Computed properties of Zr4SSe6Te (P3m1)

Zr4SSe6Te was built from Hf4SSe6Te (P3m1; itself made from HfSe2 by substitution) by replacing Hf by Zr.

The geometry is from PBE+D3(BJ) (VASP, 450 eV cutoff) under symmetry constraints. Single-point runs followed with r2SCAN (GPAW).

Computing times, on virtual CPUs of a shared server
Method | k-points | One run
PBE+D3(BJ) (VASP) | 10×10×2 | not given
r2SCAN (GPAW) | 10×10×2 | 30 min on 8 CPUs
One run is the wall time to compute the 12-atom cell from scratch, at fixed geometry with those k-points, plus any analysis of its bands, orbitals and charges, which differs between methods.

The density of states is a broadened average over interpolated bands, and can be 20% or more from the value at the Fermi level itself. The formation energy's elemental references include the S8 molecule.

data_Zr4SSe6Te
_symmetry_space_group_name_H-M 'P3m1'
_symmetry_Int_Tables_number 156
_cell_length_a 3.732
_cell_length_b 3.732
_cell_length_c 24.359
_cell_angle_alpha 90
_cell_angle_beta 90
_cell_angle_gamma 120
loop_
_atom_site_label
_atom_site_fract_x
_atom_site_fract_y
_atom_site_fract_z
S1 0.3333 0.6667 0.3143
Se1 0.6667 0.3333 0.1905
Se2 0.3333 0.6667 0.0742
Se3 0.6667 0.3333 0.4307
Se4 0.6667 0.3333 0.6787
Se5 0.3333 0.6667 0.5622
Se6 0.3333 0.6667 0.8104
Te1 0.6667 0.3333 0.9304
Zr1 0 0 0.0102
Zr2 0 0 0.2576
Zr3 0 0 0.4964
Zr4 0 0 0.7443

Formation energy (eV/atom): PBE+D3(BJ) gives −1.323
Volume per atom (Å³): PBE+D3(BJ) gives 24.49
Density of states within 0.4 eV of E_F (states/eV per atom): PBE+D3(BJ) gives 0.18, r2SCAN gives 0.12

It has no band gap in PBE+D3(BJ), and the states at the Fermi level are mainly Zr d and Se p.